Monoclinic Pt2Zr2MoWS12 from first principles

Pt2Zr2MoWS12 was built from PtSnMoS6 (P312; itself made from SnS2 by substitution) by replacing 50% of the Mo by W in an ordered pattern, then replacing Sn by Zr.

Structure relaxed by rev-vdW-DF2 in the program VASP.

Computing times, on virtual CPUs of a shared Intel Xeon server
Method | k-points | One run
rev-vdW-DF2 (VASP) | 5×5×5 | not given
r2SCAN+rVV10 (VASP) | 5×5×5 | not given
TASK (VASP) | 5×5×5 | not given
HSE06 (VASP) | 3×3×3 | not given
PBEsol+DMFT (w2dynamics) | 6×4×4 | 20 min on 8 CPUs
One run is the wall time to compute the 18-atom cell from scratch, at fixed geometry with those k-points, plus any analysis of its bands, orbitals and charges, which differs between methods. DMFT's k-points and times are for primitive cells, which can have fewer atoms, and one run covers its bands and all the iterations of its loop.

A machine-learned potential finds that this structure, once disturbed, distorts and gains at least 8 meV per atom. The formation energy's elemental references include the S8 molecule. The spins were started parallel, and another order may lie lower.

The crystal is monoclinic (C2). Its primitive cell in POSCAR format:
Pt2Zr2MoWS12
1.0
6.088 0 -0.0448
-3.0887 5.1593 5.8061
-3.0887 -5.1593 5.8061
S W Mo Zr Pt
12 1 1 2 2
Direct
0.9522 0.297 0.961
0.4559 0.8108 0.4533
0.5441 0.5467 0.1892
0.0478 0.039 0.703
0.4554 0.4496 0.798
0.9509 0.9479 0.3045
0.0491 0.6955 0.0521
0.5446 0.202 0.5504
0.4786 0.1223 0.1203
0.9728 0.6113 0.6289
0.0272 0.3711 0.3887
0.5214 0.8797 0.8777
0.5 0.1837 0.8163
0 0.6685 0.3315
0 0.9993 0.0007
0.5 0.5231 0.4769
0 0.3223 0.6777
0.5 0.8302 0.1698

Zr has 6 S at 2.47 to 2.70 Å; Mo has 6 S at 2.41 to 2.48 Å; Pt has 6 S at 2.41 to 2.46 Å.

Formation energy (eV/atom): rev-vdW-DF2 gives −0.829
Spin moment per atom (μB): rev-vdW-DF2 gives 0.09
Volume per atom (Å³): rev-vdW-DF2 gives 20.18

It has no band gap in rev-vdW-DF2. Dynamical mean-field theory (PBEsol+DMFT in w2dynamics; U = 3.2 eV and J = 0.53 eV on Mo d; a static U of 3 eV on S p) describes the paramagnet at 600 K. Such results depend on U and J, and some true Mott insulators stay metals. The paramagnet is a metal whose carriers scatter off the localised d electrons of Mo, so no mass enhancement is given. It has unscreened d moments of up to 2.0 μB.